Relaxed structures: Sr3PCl3

In Sr3PCl3, every P atom was replaced by N, As or Sb. Each began in the structure of Sr3PCl3, and the atoms and the lattice relaxed within its symmetry.

Sr3AsCl3 (Pm-3m), held on the lattice of Sr3PCl3, relaxed in PBEsol (Quantum ESPRESSO):
{"group": "Pm-3m", "cell": {"a": 5.951}, "sites": [["As", "1b", 0.5, 0.5, 0.5], ["Cl", "3d", 0, 0, 0.5], ["Sr", "3c", 0, 0.5, 0.5]]}
